Relaxed structures: Co3Pd

The outermost plane of Pd on both faces of a (0001) film of Co3Pd was replaced by Ni, Cu or W. The film has 16 atoms in its cell. They relaxed, at the in-plane lattice that an earlier step gave it.

A (0001) film of Co3Pd, about 8 Å thick, spin-polarized, relaxed in PBEsol:
16
Lattice="5.1226 0 0 -2.5613 4.4363 0 0 0 19.1165" pbc="T T F"
Pd 2.561 1.479 6.463
Co 0 1.395 6.566
Co -1.353 3.739 6.566
Co 1.353 3.739 6.566
Co 1.21 0.699 8.498
Co 3.912 0.699 8.498
Co 2.561 3.039 8.498
Pd 0 2.958 8.591
Pd 2.561 1.479 10.526
Co 0 1.398 10.618
Co -1.351 3.737 10.618
Co 1.351 3.737 10.618
Co 1.208 0.697 12.55
Co 3.914 0.697 12.55
Co 2.561 3.041 12.55
Pd 0 2.958 12.653

A (0001) film of Co3Pd, about 8 Å thick, with Ni for the outermost Pd, spin-polarized, relaxed in PBEsol:
16
Lattice="5.1226 0 0 -2.5613 4.4363 0 0 0 19.1913" pbc="T T F"
Co 0 1.402 6.619
Co -1.347 3.735 6.619
Co 1.347 3.735 6.619
Ni 2.561 1.479 6.665
Co 1.22 0.704 8.529
Co 3.903 0.704 8.529
Co 2.561 3.028 8.529
Pd 0 2.958 8.635
Pd 2.561 1.479 10.556
Co 0 1.408 10.662
Co -1.342 3.732 10.662
Co 1.342 3.732 10.662
Ni 0 2.958 12.526
Co 1.214 0.701 12.573
Co 3.908 0.701 12.573
Co 2.561 3.034 12.573

A (0001) film of Co3Pd, about 8 Å thick, with Cu for the outermost Pd, spin-polarized, relaxed in PBEsol:
16
Lattice="5.1226 0 0 -2.5613 4.4363 0 0 0 19.1913" pbc="T T F"
Co 0 1.388 6.618
Cu 2.561 1.479 6.566
Co -1.359 3.742 6.618
Co 1.359 3.742 6.618
Co 1.228 0.709 8.535
Co 3.894 0.709 8.535
Co 2.561 3.018 8.535
Pd 0 2.958 8.624
Pd 2.561 1.479 10.567
Co 0 1.418 10.656
Co -1.333 3.727 10.656
Co 1.333 3.727 10.656
Co 1.202 0.694 12.573
Co 3.921 0.694 12.573
Cu 0 2.958 12.626
Co 2.561 3.048 12.573

A (0001) film of Co3Pd, about 8 Å thick, with W for the outermost Pd, spin-polarized, relaxed in PBEsol:
16
Lattice="5.1226 0 0 -2.5613 4.4363 0 0 0 19.1913" pbc="T T F"
Co 0 1.452 6.569
W 2.561 1.479 6.641
Co -1.304 3.711 6.569
Co 1.304 3.711 6.569
Co 1.241 0.716 8.531
Co 3.882 0.716 8.531
Co 2.561 3.004 8.531
Pd 0 2.958 8.61
Pd 2.561 1.479 10.581
Co 0 1.433 10.66
Co -1.321 3.72 10.66
Co 1.321 3.72 10.66
Co 1.257 0.726 12.622
Co 3.865 0.726 12.622
W 0 2.958 12.55
Co 2.561 2.985 12.622
